Tetragonal Pb2GaSbO6 from first principles

This crystal was derived from Ba2GaVO6 (Pmm2; itself made from PbTiO3 by substitution) by replacing V by Sb, then replacing Ba by Pb.

How was it computed?
The geometry is from PBE (420 eV cutoff) under symmetry constraints. Single-point runs followed with the hybrid HSE06. Values from the machine-learned potential MACE-MPA-0 follow a separate relaxation.

Computing times, on virtual CPUs of a shared Intel Xeon (Granite Rapids) server
Method | k-points | One run
PBE | 7×4×7 | 18 s on 1 CPU
r2SCAN | 7×4×7 | 28 s on 1 CPU
HSE06 | 4×2×4 | 3 min on 1 CPU
MACE-MPA-0 | n/a | under 1 s on 1 CPU
One run is the wall time to compute the 10-atom cell from scratch, at fixed geometry with those k-points, plus any analysis of its bands, orbitals and charges, which differs between methods.

A machine-learned potential finds that this structure, once disturbed, distorts and gains at least 11 meV per atom. Spin-orbit coupling is left out of the properties listed below, though the crystal holds Pb.

Where are the atoms?
The crystal is tetragonal (P4/mmm). Its primitive cell in extended XYZ format, in Å:
10
Lattice="4.002 0 0 0 8.1316 0 0 0 4.002" pbc="T T T"
O 2.001 6.051 1.849
O 0 0 1.849
O 2.001 0 3.85
O 2.001 2.081 1.849
O 0 4.066 1.849
O 2.001 4.066 3.85
Sb 2.001 4.066 1.849
Ga 2.001 0 1.849
Pb 0 6.342 3.85
Pb 0 1.789 3.85

What does the calculation predict?
Band gap (eV): PBE gives 0.50, HSE06 gives 1.74
Formation energy (eV/atom): PBE gives −1.299, MACE-MPA-0 gives −1.501
Volume per atom (Å³): PBE gives 13.02, MACE-MPA-0 gives 13.17
Bulk modulus (GPa): PBE gives 144
Harmonic-mean electron mass (m_e): PBE gives 0.207

In PBE the gap is indirect; the valence edge is mainly O p and Pb s; the conduction edge is mainly Sb s and Ga s.

What is known of its stability?
At 0 K, PBE finds it unstable, with imaginary vibration at the zone centre (down to 66i cm⁻¹).